W2MoB2 (P4/mbm)

The starting structure is a calculated one from the Alexandria database (agm002958911).

Method
The geometry is from r2SCAN (our DFT code, 500 eV cutoff) under symmetry constraints. Values from the hybrid HSE06 (our DFT code) and PBEsol (our DFT code) follow a separate relaxation.

Computing times, on virtual CPUs of a shared AMD EPYC server
Method | k-points | One run
r2SCAN (our DFT code) | 6×6×11 | 42 s on 1 CPU
PBEsol (our DFT code) | 6×6×11 | 19 s on 1 CPU
LAK (VASP) | 6×6×11 | not given
MS1 (VASP) | 6×6×11 | not given
HSE06 (our DFT code) | 6×6×10 | 46 s on 6 CPUs
PBEsol+DMFT (w2dynamics) | 12×6×6 | not given
One run is the wall time to compute the 10-atom cell from scratch, at fixed geometry with those k-points, plus any analysis of its bands, orbitals and charges, which differs between methods. DMFT's k-points and times are for primitive cells, which can have fewer atoms, and one run covers its bands and all the iterations of its loop.

The resistivity is only the part that phonons cause in a perfect, ordered crystal, by the Boltzmann equation with harmonic phonons and no thermal expansion. In tests, half of 74 compounds measured 1.1 to 2 times r2SCAN's value, or 1.2 to 2.1 times PBEsol's, in part from their defects. A quarter measured more, carbides often several times as much, and a few about a third less than was computed. Spin-orbit coupling is left out, and can matter with W: in tests with Ta, W, Re, Ir and Pt, leaving it out put the resistivity 4 to 36% low. The mean over directions is the inverse of the mean conductivity, and is near a polycrystal's value. HSE06 tends to make a metal's bands too wide and its moments too large, so a GGA is often nearer to measurement.

Properties
Method | Formation energy (eV/atom) | Volume per atom (Å³) | Resistivity from phonons at 300 K (mean over directions), in μΩ cm | Bulk modulus (GPa)
r2SCAN | −0.322 | 11.42 | 20.1 | n/a
HSE06 | −0.333 | 11.31 | n/a | n/a
PBEsol | −0.359 | 11.29 | 19.6 | 341

It has no band gap in r2SCAN, and the states at the Fermi level are mainly W d and Mo d. It has none in HSE06 either. Dynamical mean-field theory (PBEsol+DMFT in w2dynamics; U = 3.2 eV and J = 0.53 eV on Mo d) describes the paramagnet at 600 K. Such results depend on U and J. The paramagnet is a Fermi liquid. It has a mass enhancement of 1.0 and no large unscreened d moment.

Stability
At 0 K, r2SCAN finds no imaginary vibration in a supercell of 160 atoms.

Structure
The crystal is tetragonal (P4/mbm). Its primitive cell in POSCAR format:
W2MoB2
1.0
6.0169 0 0
0 6.0169 0
0 0 3.1532
B Mo W
4 2 4
Direct
0.3852 0.8852 0.5
0.6148 0.1148 0.5
0.1148 0.3852 0.5
0.8852 0.6148 0.5
0 0 0.5
0.5 0.5 0.5
0.1707 0.6707 0
0.8293 0.3293 0
0.3293 0.1707 0
0.6707 0.8293 0